Relaxed structures: NbMo2S6

In NbMo2S6, a fraction x of the Nb atoms was replaced by Zr. Every composition used one cell of 18 atoms with 2 of these sites, and the atoms and the lattice relaxed.

NbMo2S6 (Cm), relaxed in r2SCAN+rVV10 (VASP):
{"group": "Cm", "cell": {"a": 5.613, "b": 9.728, "c": 6.316, "beta": 107.31}, "sites": [["Mo", "4b", 0.0004, 0.3333, 0.0009], ["Nb", "2a", 0.0006, 0, 0.0007], ["S", "2a", 0.0746, 0.5, 0.7453], ["S", "2a", 0.2459, 0.5, 0.2558], ["S", "4b", 0.0847, 0.1699, 0.7451], ["S", "4b", 0.2554, 0.1698, 0.256]]}

NbMo2S6 (Cm), relaxed in optB88-vdW (CP2K):
{"group": "Cm", "cell": {"a": 5.654, "b": 9.795, "c": 6.341, "beta": 107.29}, "sites": [["Mo", "4b", 0.4996, 0.1667, 0.9991], ["Nb", "2a", 0.4996, 0.5, 0.9992], ["S", "2a", 0.2536, 0, 0.7419], ["S", "2a", 0.4257, 0, 0.2569], ["S", "4b", 0.2442, 0.3302, 0.7419], ["S", "4b", 0.4156, 0.3301, 0.257]]}

ZrNbMo4S12 (Cm), relaxed in r2SCAN+rVV10 (VASP):
{"group": "Cm", "cell": {"a": 12.223, "b": 9.868, "c": 5.675, "beta": 99.02}, "sites": [["Mo", "4b", 0.0005, 0.3385, 0.9991], ["Mo", "4b", 0.0005, 0.174, 0.5002], ["Nb", "2a", 0.0006, 0.5, 0.4971], ["S", "2a", 0.1266, 0, 0.4039], ["S", "2a", 0.1282, 0.5, 0.8791], ["S", "2a", 0.3729, 0, 0.7931], ["S", "2a", 0.3738, 0.5, 0.3196], ["S", "4b", 0.1274, 0.1783, 0.869], ["S", "4b", 0.1284, 0.3323, 0.37], ["S", "4b", 0.3723, 0.1676, 0.2831], ["S", "4b", 0.3728, 0.3213, 0.7824], ["Zr", "2a", 0.0001, 0, 0.0018]]}

ZrNbMo4S12 (Cm), relaxed in optB88-vdW (CP2K):
{"group": "Cm", "cell": {"a": 12.255, "b": 9.924, "c": 5.714, "beta": 99.05}, "sites": [["Mo", "4b", 0.0005, 0.338, 0.9986], ["Mo", "4b", 0.0006, 0.1724, 0.5011], ["Nb", "2a", 0.0005, 0.5, 0.4976], ["S", "2a", 0.1282, 0, 0.4015], ["S", "2a", 0.1295, 0.5, 0.8797], ["S", "2a", 0.3715, 0, 0.793], ["S", "2a", 0.3722, 0.5, 0.3162], ["S", "4b", 0.1289, 0.1775, 0.8701], ["S", "4b", 0.1292, 0.3317, 0.3706], ["S", "4b", 0.3713, 0.322, 0.7827], ["S", "4b", 0.3715, 0.1682, 0.2832], ["Zr", "2a", 0.0001, 0, 0.0015]]}

ZrMo2S6 (Cm), relaxed in r2SCAN+rVV10 (VASP):
{"group": "Cm", "cell": {"a": 5.766, "b": 9.992, "c": 6.328, "beta": 107.63}, "sites": [["Mo", "4b", 0.4995, 0.1669, 0.999], ["S", "2a", 0.2707, 0, 0.7452], ["S", "2a", 0.4405, 0, 0.2534], ["S", "4b", 0.2377, 0.3225, 0.7456], ["S", "4b", 0.4061, 0.3224, 0.2535], ["Zr", "2a", 0.0001, 0, 0.9992]]}

ZrMo2S6 (Cm), relaxed in optB88-vdW (CP2K):
{"group": "Cm", "cell": {"a": 5.795, "b": 10.04, "c": 6.339, "beta": 107.67}, "sites": [["Mo", "4b", 0.4995, 0.1668, 0.9989], ["S", "2a", 0.2682, 0, 0.742], ["S", "2a", 0.44, 0, 0.2566], ["S", "4b", 0.2375, 0.3232, 0.7425], ["S", "4b", 0.4079, 0.3231, 0.2567], ["Zr", "2a", 0, 0, 0.9992]]}
